Orthorhombic Mg3SSe2 from first principles

Mg3SSe2 was derived from Zn3SSe2 (Imm2; itself made from ZnSe by substitution) by replacing Zn by Mg.

The geometry is from PBEsol (VASP, 450 eV cutoff) under symmetry constraints. Single-point runs followed with the hybrid PBE0@PBE (GPAW) and SCAN (VASP). Values from the machine-learned potential PET-MAD-S 1.6 follow a separate relaxation.

Computing times, on virtual CPUs of a shared server
Method | k-points | One run
PBEsol (VASP) | 6×6×6 | not given
SCAN (VASP) | 6×6×6 | not given
PBE0@PBE (GPAW) | 4×4×4 | 7.4 min on 2 CPUs
PET-MAD-S 1.6 | n/a | under 1 s on 1 CPU
One run is the wall time to compute the 6-atom cell from scratch, at fixed geometry with those k-points, plus any analysis of its bands, orbitals and charges, which differs between methods.

The formation energy's elemental references include the S8 molecule.

The crystal is orthorhombic (Imm2). Its primitive cell in extended XYZ format, in Å:
6
Lattice="-4.1297 0 0 0 0 -5.8323 2.0648 -6.1977 -2.9162" pbc="T T T"
S 0 0 -1.47
Mg 0 -1.995 -5.88
Mg -2.065 0 -2.822
Mg -2.065 -4.202 -2.964
Se -2.065 -2.05 -4.367
Se 0 -4.148 -7.284

Band gap (eV): PBEsol gives 2.61, PBE0@PBE gives 4.38, SCAN gives 3.40
Formation energy (eV/atom): PBEsol gives −1.277, PET-MAD-S 1.6 gives −1.538
Volume per atom (Å³): PBEsol gives 24.88, PET-MAD-S 1.6 gives 25.10
Mean static permittivity: PBEsol gives 7.1
Bulk modulus (GPa): PBEsol gives 51, PET-MAD-S 1.6 gives 50
Harmonic-mean electron mass (m_e): PBEsol gives 0.206, SCAN gives 0.235
Long-wavelength refractive index: PBEsol gives 2.13
Shear modulus (GPa): PBEsol gives 16, PET-MAD-S 1.6 gives 19
Debye temperature from elasticity (K): PBEsol gives 269, PET-MAD-S 1.6 gives 288

In PBEsol the gap is nearly direct; the valence edge is mainly Se p; the conduction edge is mainly Se s and Mg s.

At 0 K, PBEsol finds no imaginary vibration at the zone centre.